Computed properties of IrCuAl2 (P21)

IrCuAl2 was derived from IrAgAl2 (P21; itself made from PtAl by substitution) by replacing Ag by Cu.

We optimised the atoms and lattice with plane-wave LDA in VASP, keeping the symmetry.

Computing times, on virtual CPUs of a shared server
Method | k-points | One run
LDA (VASP) | 7×7×7 | 3.1 min on 1 CPU
SCAN (VASP) | 7×7×7 | 9.8 min on 2 CPUs
One run is the wall time to compute the 8-atom cell from scratch, at fixed geometry with those k-points, plus any analysis of its bands, orbitals and charges, which differs between methods.

The density of states is a broadened average over interpolated bands, and can be 20% or more from the value at the Fermi level itself.

The crystal is monoclinic (P21). Its primitive cell in POSCAR format:
IrCuAl2
1.0
4.7155 0 0.049
0 4.7967 0
0.0488 0 4.6998
Al Cu Ir
4 2 2
Direct
0.6084 0.1587 0.8416
0.3916 0.6587 0.1584
0.0878 0.8459 0.6564
0.9122 0.3459 0.3436
0.3989 0.1442 0.3495
0.6011 0.6442 0.6505
0.8745 0.8512 0.1593
0.1255 0.3512 0.8407

Property | LDA
Formation energy (eV/atom) | −0.632
Volume per atom (Å³) | 13.29
Density of states at E_F (states/eV per atom) | 0.17

It has no band gap in LDA. The machine-learned potential SevenNet-0 has no result, as it relaxes the parent to another structure.